Relaxed structures: YScIn2N4

One point defect at a time was put into YScIn2N4: In vacancy; N interstitial. The perfect cell has 32 atoms. Its lattice was held, and the atoms relaxed.

A neutral In vacancy in YScIn2N4 (Pmmm), 32-atom cell, spin-polarized, relaxed in PBEsol (Quantum ESPRESSO):
{"group": "Fmm2", "cell": {"a": 9.41, "b": 13.137, "c": 13.17}, "sites": [["In", "4a", 0, 0, 0.009], ["In", "4a", 0, 0, 0.4997], ["In", "4a", 0, 0, 0.7477], ["In", "8c", 0, 0.2455, 0.248], ["In", "8c", 0, 0.2496, 0.0023], ["N", "8b", 0.25, 0.25, 0.0069], ["N", "8b", 0.25, 0.25, 0.2427], ["N", "8c", 0, 0.1256, 0.8762], ["N", "8c", 0, 0.1261, 0.6244], ["N", "8c", 0, 0.132, 0.1186], ["N", "8c", 0, 0.1344, 0.3849], ["N", "8d", 0.236, 0, 0.7416], ["N", "8d", 0.2498, 0, 0.0068], ["Sc", "16e", 0.2465, 0.1238, 0.1252], ["Y", "16e", 0.2469, 0.1236, 0.3727]]}

A neutral N interstitial in YScIn2N4 (Pmmm), 32-atom cell, spin-polarized, relaxed in PBEsol (Quantum ESPRESSO):
{"group": "Fmmm", "cell": {"a": 9.41, "b": 13.137, "c": 13.17}, "sites": [["In", "16m", 0, 0.1238, 0.125], ["In", "16m", 0, 0.1327, 0.3623], ["N", "4a", 0, 0, 0], ["N", "8c", 0, 0.25, 0.25], ["N", "8h", 0, 0.05, 0.5], ["N", "8h", 0, 0.2408, 0], ["N", "8i", 0, 0, 0.2497], ["N", "32p", 0.2489, 0.125, 0.1329], ["Sc", "8d", 0.25, 0, 0.25], ["Sc", "8f", 0.25, 0.25, 0.25], ["Y", "8e", 0.25, 0.25, 0], ["Y", "8g", 0.2464, 0, 0]]}
